Relaxed structures: InGaS3

In InGaS3, every S atom was replaced by Se or Te. Each began in the structure of InGaS3, and the atoms and the lattice relaxed within its symmetry.

InGaS3 (P63/mmc), unstable to distortion according to a learned potential, relaxed in r2SCAN (VASP):
{"group": "P6_3/mmc", "cell": {"a": 3.966, "c": 15.529}, "sites": [["Ga", "2c", "1/3", "2/3", 0.25], ["In", "2a", 0, 0, 0], ["S", "2b", 0, 0, 0.25], ["S", "4f", "1/3", "2/3", 0.0877]]}

InGaS3 (P63/mmc), unstable to distortion according to a learned potential, relaxed in PBEsol (GPAW):
{"group": "P6_3/mmc", "cell": {"a": 3.982, "c": 15.349}, "sites": [["Ga", "2c", "1/3", "2/3", 0.25], ["In", "2a", 0, 0, 0], ["S", "2b", 0, 0, 0.25], ["S", "4f", "1/3", "2/3", 0.0871]]}

InGaSe3 (P63/mmc), unstable to distortion according to a learned potential, relaxed in r2SCAN (VASP):
{"group": "P6_3/mmc", "cell": {"a": 4.187, "c": 16.417}, "sites": [["Ga", "2c", "1/3", "2/3", 0.25], ["In", "2a", 0, 0, 0], ["Se", "2b", 0, 0, 0.25], ["Se", "4f", "1/3", "2/3", 0.0872]]}

InGaTe3 (P63/mmc), unstable to distortion according to a learned potential, relaxed in r2SCAN (VASP):
{"group": "P6_3/mmc", "cell": {"a": 4.552, "c": 17.965}, "sites": [["Ga", "2c", "1/3", "2/3", 0.25], ["In", "2a", 0, 0, 0], ["Te", "2b", 0, 0, 0.25], ["Te", "4f", "1/3", "2/3", 0.0868]]}

InGaSe3 (P63/mmc), held on the lattice of InGaS3, relaxed in r2SCAN (VASP):
{"group": "P6_3/mmc", "cell": {"a": 3.966, "c": 15.528}, "sites": [["Ga", "2c", "1/3", "2/3", 0.25], ["In", "2a", 0, 0, 0], ["Se", "2b", 0, 0, 0.25], ["Se", "4f", "1/3", "2/3", 0.0891]]}

InGaSe3 (P63/mmc), held on the lattice of InGaS3, relaxed in PBEsol (GPAW):
{"group": "P6_3/mmc", "cell": {"a": 3.982, "c": 15.352}, "sites": [["Ga", "2c", "1/3", "2/3", 0.25], ["In", "2a", 0, 0, 0], ["Se", "2b", 0, 0, 0.25], ["Se", "4f", "1/3", "2/3", 0.0883]]}
